Relaxed structures: Ba2Pd7Hg3O14

A uniaxial stress strained Ba2Pd7Hg3O14 along [001]. Positive strain is tensile. The atoms and the rest of the lattice relaxed, so that the only stress is the imposed one.

Ba2Pd7Hg3O14 (C2/m), -1.2% uniaxial strain along [001], relaxed in PBE:
{"group": "C2/m", "cell": {"a": 10.821, "b": 6.491, "c": 10.844, "beta": 90.7}, "sites": [["Ba", "4i", 0.0136, 0.5, 0.2943], ["Hg", "2c", 0, 0, 0.5], ["Hg", "4i", 0.181, 0, 0.1996], ["O", "4i", 0.0103, 0, 0.6865], ["O", "4i", 0.1432, 0.5, 0.5191], ["O", "4i", 0.1876, 0.5, 0.0945], ["O", "8j", 0.0933, 0.21, 0.8965], ["O", "8j", 0.2361, 0.2828, 0.3152], ["Pd", "2a", 0, 0, 0], ["Pd", "4e", 0.25, 0.25, 0], ["Pd", "4f", 0.25, 0.25, 0.5], ["Pd", "4i", 0.1713, 0, 0.7789]]}

Ba2Pd7Hg3O14 (C2/m), +1.2% uniaxial strain along [001], relaxed in PBE:
{"group": "C2/m", "cell": {"a": 10.718, "b": 6.389, "c": 11.107, "beta": 90.61}, "sites": [["Ba", "4i", 0.0117, 0.5, 0.2965], ["Hg", "2c", 0, 0, 0.5], ["Hg", "4i", 0.178, 0, 0.1972], ["O", "4i", 0.0097, 0, 0.6846], ["O", "4i", 0.1395, 0.5, 0.514], ["O", "4i", 0.1877, 0.5, 0.0971], ["O", "8j", 0.0931, 0.2119, 0.8962], ["O", "8j", 0.2405, 0.2781, 0.3168], ["Pd", "2a", 0, 0, 0], ["Pd", "4e", 0.25, 0.25, 0], ["Pd", "4f", 0.25, 0.25, 0.5], ["Pd", "4i", 0.1702, 0, 0.7783]]}

Ba2Pd7Hg3O14 (C2/m), +2.4% uniaxial strain along [001], relaxed in PBE:
{"group": "C2/m", "cell": {"a": 10.668, "b": 6.344, "c": 11.239, "beta": 90.56}, "sites": [["Ba", "4i", 0.0107, 0.5, 0.2975], ["Hg", "2c", 0, 0, 0.5], ["Hg", "4i", 0.1769, 0, 0.1964], ["O", "4i", 0.0095, 0, 0.6838], ["O", "4i", 0.138, 0.5, 0.5121], ["O", "4i", 0.1877, 0.5, 0.098], ["O", "8j", 0.0931, 0.2127, 0.8962], ["O", "8j", 0.2425, 0.2761, 0.3176], ["Pd", "2a", 0, 0, 0], ["Pd", "4e", 0.25, 0.25, 0], ["Pd", "4f", 0.25, 0.25, 0.5], ["Pd", "4i", 0.1697, 0, 0.7781]]}

Ba2Pd7Hg3O14 (C2/m), +2.4% uniaxial strain along [001], other dimensions held, relaxed in PBE:
{"group": "C2/m", "cell": {"a": 10.77, "b": 6.438, "c": 11.239, "beta": 90.67}, "sites": [["Ba", "4i", 0.0136, 0.5, 0.2983], ["Hg", "2c", 0, 0, 0.5], ["Hg", "4i", 0.1788, 0, 0.198], ["O", "4i", 0.0105, 0, 0.6837], ["O", "4i", 0.1412, 0.5, 0.5144], ["O", "4i", 0.1892, 0.5, 0.0964], ["O", "8j", 0.0938, 0.2093, 0.8968], ["O", "8j", 0.2409, 0.2794, 0.3173], ["Pd", "2a", 0, 0, 0], ["Pd", "4e", 0.25, 0.25, 0], ["Pd", "4f", 0.25, 0.25, 0.5], ["Pd", "4i", 0.17, 0, 0.7786]]}
